Relaxed structures: AlB2N3

In AlB2N3, every Al atom was replaced by Sc, In or Sb. Each began in the structure of AlB2N3, and the atoms and the lattice relaxed within its symmetry.

AlB2N3 (P3m1), relaxed in rev-vdW-DF2 (VASP):
{"group": "P3m1", "cell": {"a": 2.621, "c": 17.659}, "sites": [["Al", "1a", 0, 0, 0.6126], ["Al", "1b", "1/3", "2/3", 0.4739], ["B", "1a", 0, 0, 0.363], ["B", "1a", 0, 0, 0.9994], ["B", "1b", "1/3", "2/3", 0.1794], ["B", "1b", "1/3", "2/3", 0.8137], ["N", "1b", "1/3", "2/3", 0.0003], ["N", "1b", "1/3", "2/3", 0.3551], ["N", "1b", "1/3", "2/3", 0.6723], ["N", "1c", "2/3", "1/3", 0.1804], ["N", "1c", "2/3", "1/3", 0.5322], ["N", "1c", "2/3", "1/3", 0.8178]]}

ScB2N3 (P3m1), unstable to distortion according to a learned potential, relaxed in rev-vdW-DF2 (VASP):
{"group": "P3m1", "cell": {"a": 2.682, "c": 17.804}, "sites": [["B", "1a", 0, 0, 0.3478], ["B", "1a", 0, 0, 0.9885], ["B", "1b", "1/3", "2/3", 0.1666], ["B", "1b", "1/3", "2/3", 0.8024], ["N", "1b", "1/3", "2/3", 0.3438], ["N", "1b", "1/3", "2/3", 0.7136], ["N", "1b", "1/3", "2/3", 0.9894], ["N", "1c", "2/3", "1/3", 0.1674], ["N", "1c", "2/3", "1/3", 0.5508], ["N", "1c", "2/3", "1/3", 0.8209], ["Sc", "1a", 0, 0, 0.6323], ["Sc", "1b", "1/3", "2/3", 0.4766]]}

InB2N3 (P3m1), unstable to distortion according to a learned potential, relaxed in rev-vdW-DF2 (VASP):
{"group": "P3m1", "cell": {"a": 2.649, "c": 21.238}, "sites": [["B", "1a", 0, 0, 0.002], ["B", "1a", 0, 0, 0.3033], ["B", "1b", "1/3", "2/3", 0.1518], ["B", "1b", "1/3", "2/3", 0.8486], ["In", "1a", 0, 0, 0.6372], ["In", "1b", "1/3", "2/3", 0.4744], ["N", "1b", "1/3", "2/3", 0.0027], ["N", "1b", "1/3", "2/3", 0.3038], ["N", "1b", "1/3", "2/3", 0.7135], ["N", "1c", "2/3", "1/3", 0.1526], ["N", "1c", "2/3", "1/3", 0.5601], ["N", "1c", "2/3", "1/3", 0.8499]]}

SbB2N3 (P3m1), unstable to distortion according to a learned potential, relaxed in rev-vdW-DF2 (VASP):
{"group": "P3m1", "cell": {"a": 2.735, "c": 20.612}, "sites": [["B", "1a", 0, 0, 0.3067], ["B", "1a", 0, 0, 0.9981], ["B", "1b", "1/3", "2/3", 0.1504], ["B", "1b", "1/3", "2/3", 0.8412], ["N", "1b", "1/3", "2/3", 0.3073], ["N", "1b", "1/3", "2/3", 0.7028], ["N", "1b", "1/3", "2/3", 0.9989], ["N", "1c", "2/3", "1/3", 0.1514], ["N", "1c", "2/3", "1/3", 0.5752], ["N", "1c", "2/3", "1/3", 0.8423], ["Sb", "1a", 0, 0, 0.6444], ["Sb", "1b", "1/3", "2/3", 0.4815]]}

SbB2N3 (P3m1), held on the lattice of AlB2N3, relaxed in rev-vdW-DF2 (VASP):
{"group": "P3m1", "cell": {"a": 2.621, "c": 17.665}, "sites": [["B", "1a", 0, 0, 0.2974], ["B", "1a", 0, 0, 0.9999], ["B", "1b", "1/3", "2/3", 0.1459], ["B", "1b", "1/3", "2/3", 0.8477], ["N", "1b", "1/3", "2/3", 0.0024], ["N", "1b", "1/3", "2/3", 0.2992], ["N", "1b", "1/3", "2/3", 0.7221], ["N", "1c", "2/3", "1/3", 0.1492], ["N", "1c", "2/3", "1/3", 0.569], ["N", "1c", "2/3", "1/3", 0.8524], ["Sb", "1a", 0, 0, 0.651], ["Sb", "1b", "1/3", "2/3", 0.4638]]}
